Relaxed structures: La2LuScO6

In La2LuScO6, every Lu atom was replaced by Al, Ti or Fe. Each began in the structure of La2LuScO6, and the atoms and the lattice relaxed within its symmetry.

La2ScTiO6 (Pm), held on the lattice of La2LuScO6, spin-polarized, relaxed in PBEsol (VASP):
{"group": "Pm", "cell": {"a": 6.225, "b": 4.01, "c": 6.62, "beta": 104.83}, "sites": [["La", "1a", 0.483, 0, 0.7531], ["La", "1b", 0.5216, 0.5, 0.2465], ["O", "1a", 0.0464, 0, 0.6478], ["O", "1a", 0.3316, 0, 0.3505], ["O", "1a", 0.6787, 0, 0.1167], ["O", "1b", 0.3065, 0.5, 0.8713], ["O", "1b", 0.6882, 0.5, 0.6556], ["O", "1b", 0.937, 0.5, 0.3605], ["Sc", "1a", 0.003, 0, 0.3256], ["Ti", "1b", 0.004, 0.5, 0.6725]]}
